Relaxed structures: In3GaSe3S

In In3GaSe3S, one Ga atom in 4 was replaced by Si or Hg. All runs used one cell of 32 atoms, in which the atoms and the lattice relaxed.

In3GaSe3S (P3m1), relaxed in PBE+D3(BJ) (VASP):
{"group": "P3m1", "cell": {"a": 3.922, "c": 16.54}, "sites": [["Ga", "1b", "1/3", "2/3", 0.1638], ["In", "1b", "1/3", "2/3", 0.3224], ["In", "1c", "2/3", "1/3", 0.6717], ["In", "1c", "2/3", "1/3", 0.8405], ["S", "1b", "1/3", "2/3", 0.9109], ["Se", "1b", "1/3", "2/3", 0.5903], ["Se", "1c", "2/3", "1/3", 0.0964], ["Se", "1c", "2/3", "1/3", 0.404]]}

Si substituting for Ga in In3GaSe3S (P3m1), 1 in 4, spin-polarized, relaxed in PBE+D3(BJ) (VASP):
{"group": "P3m1", "cell": {"a": 7.867, "c": 16.409}, "sites": [["Ga", "3d", 0.5058, 0.0116, 0.8368], ["In", "1a", 0, 0, 0.6806], ["In", "1c", "2/3", "1/3", 0.1575], ["In", "1c", "2/3", "1/3", 0.3282], ["In", "3d", 0.1665, 0.3331, 0.3289], ["In", "3d", 0.1666, 0.3332, 0.1586], ["In", "3d", 0.5034, 0.0068, 0.6769], ["S", "1a", 0, 0, 0.0879], ["S", "3d", 0.001, 0.5005, 0.0872], ["Se", "1a", 0, 0, 0.4108], ["Se", "1c", "2/3", "1/3", 0.5904], ["Se", "1c", "2/3", "1/3", 0.9103], ["Se", "3d", 0.1596, 0.3192, 0.9009], ["Se", "3d", 0.1655, 0.331, 0.5982], ["Se", "3d", 0.5002, 0.0004, 0.4104], ["Si", "1a", 0, 0, 0.8406]]}

Hg substituting for Ga in In3GaSe3S (P3m1), 1 in 4, spin-polarized, relaxed in PBE+D3(BJ) (VASP):
{"group": "P3m1", "cell": {"a": 7.92, "c": 16.307}, "sites": [["Ga", "3d", 0.0118, 0.5059, 0.8421], ["Hg", "1a", 0, 0, 0.8259], ["In", "1a", 0, 0, 0.6621], ["In", "1c", "2/3", "1/3", 0.1579], ["In", "1c", "2/3", "1/3", 0.3294], ["In", "3d", 0.004, 0.502, 0.6802], ["In", "3d", 0.1667, 0.3335, 0.1577], ["In", "3d", 0.1671, 0.3342, 0.3291], ["S", "1a", 0, 0, 0.0887], ["S", "3d", 0.5003, 0.0005, 0.0885], ["Se", "1a", 0, 0, 0.4096], ["Se", "1c", "2/3", "1/3", 0.6012], ["Se", "1c", "2/3", "1/3", 0.8996], ["Se", "3d", 0.1719, 0.3439, 0.9085], ["Se", "3d", 0.172, 0.3441, 0.5918], ["Se", "3d", 0.5001, 0.0002, 0.4107]]}
